Crystal record: MoTa2Se3Te3 (P3m1)

This crystal was derived from MoPt2Se3Te3 (P3m1; itself made from PtSe2 by substitution) by replacing Pt by Ta.

Method
We optimised the atoms and lattice with plane-wave r2SCAN+rVV10 in VASP, keeping the symmetry. We then ran the hybrid HSE06 (VASP) on the result. For comparison we relaxed it with rev-vdW-DF2 (VASP) and SCAN+rVV10 (VASP).

Computing times, on virtual CPUs of a shared Intel Xeon server
Method | k-points | One run
r2SCAN+rVV10 (VASP) | 10×10×2 | 3.5 min on 4 CPUs
rev-vdW-DF2 (VASP) | 10×10×2 | 1.8 min on 4 CPUs
SCAN+rVV10 (VASP) | 10×10×2 | 2.9 min on 4 CPUs
HSE06 (VASP) | 10×10×2 | 14 min on 16 CPUs
One run is the wall time to compute the 9-atom cell from scratch, at fixed geometry with those k-points, plus any analysis of its bands, orbitals and charges, which differs between methods. HSE06 (VASP) takes its exact exchange from every second k-point along each axis.

The cell's proportions changed by 27% as it relaxed. A machine-learned potential finds that this structure, once disturbed, distorts and gains at least 51 meV per atom. HSE06 tends to make a metal's bands too wide and its moments too large, so a GGA is often nearer to measurement. SCAN+rVV10 is the meta-GGA SCAN with nonlocal correlation for dispersion forces. The density of states is a broadened average over interpolated bands, and can be 20% or more from the value at the Fermi level itself.

Structure
The crystal is trigonal (P3m1). Its primitive cell in POSCAR format:
MoTa2Se3Te3
1.0
3.5388 0 0
-1.7694 3.0647 0
0 0 20.2002
Se Mo Te Ta
3 1 3 2
Direct
0.6667 0.3333 0.5928
0.6667 0.3333 0.9021
0.3333 0.6667 0.7528
0 0 0.3415
0.6667 0.3333 0.2511
0.3333 0.6667 0.0745
0.3333 0.6667 0.4318
0 0 0.9806
0 0 0.6728

Properties
Method | Formation energy (eV/atom) | Volume per atom (Å³) | Density of states at E_F (states/eV per atom)
r2SCAN+rVV10 | −0.543 | 24.34 | 0.53
HSE06 | n/a | n/a | 0.38
rev-vdW-DF2 | −0.466 | 23.89 | 0.55
SCAN+rVV10 | −0.469 | 23.95 | 0.50

It has no band gap in r2SCAN+rVV10. It has none in HSE06 either.